Relaxed structures: Cd

Films of Cd with (10-11) faces were cut to different thicknesses. Each has the bulk's composition, and bare surfaces. The in-plane lattice was held at the bulk's, and all atoms relaxed.

The (10-11) surface of Cd (P63/mmc), 7.1 Å film, relaxed in PBE (VASP) (doubtful: the cells may differ in a second way, such as a distortion that only some of them made, so their differences needn't come from the stated change):
6
Lattice="3.0044 0 0 -1.5022 6.4703 0 0 0 18.1545" pbc="T T F"
Cd 0 0.96 6.267
Cd 0 5.095 7.393
Cd 1.502 2.689 8.329
Cd 0 0.448 9.826
Cd 0 4.513 10.761
Cd 1.502 2.178 11.887

The (10-11) surface of Cd (P63/mmc), 9.5 Å film, relaxed in PBE (VASP) (doubtful: the cells may differ in a second way, such as a distortion that only some of them made, so their differences needn't come from the stated change):
8
Lattice="3.0044 0 0 -1.5022 6.4703 0 0 0 20.5335" pbc="T T F"
Cd 0 0.897 6.088
Cd 0 5.014 7.4
Cd 1.502 2.494 8.355
Cd 0 0.165 9.797
Cd 0 4.018 10.737
Cd 1.502 1.689 12.178
Cd 1.502 5.64 13.134
Cd 0 3.287 14.445

The (10-11) surface of Cd (P63/mmc), 11.9 Å film, relaxed in PBE (VASP) (doubtful: the cells may differ in a second way, such as a distortion that only some of them made, so their differences needn't come from the stated change):
10
Lattice="3.0044 0 0 -1.5022 6.4703 0 0 0 22.9125" pbc="T T F"
Cd 0 0.645 6.213
Cd 0 4.718 7.393
Cd 1.502 2.274 8.428
Cd 1.502 6.34 9.777
Cd 0 3.795 10.804
Cd 1.502 1.434 12.109
Cd 1.502 5.359 13.135
Cd 0 2.955 14.484
Cd 1.502 0.511 15.519
Cd 1.502 4.584 16.699

The (10-11) surface of Cd (P63/mmc), 14.3 Å film, relaxed in PBE (VASP) (doubtful: the cells may differ in a second way, such as a distortion that only some of them made, so their differences needn't come from the stated change):
12
Lattice="3.0044 0 0 -1.5022 6.4703 0 0 0 25.2915" pbc="T T F"
Cd 0 0.632 6.188
Cd 0 4.681 7.344
Cd 1.502 2.226 8.417
Cd 1.502 6.254 9.77
Cd 0 3.656 10.801
Cd 1.502 1.199 12.116
Cd 1.502 5.075 13.175
Cd 0 2.619 14.49
Cd 1.502 0.021 15.521
Cd 1.502 4.049 16.874
Cd 0 1.594 17.947
Cd 0 5.643 19.104
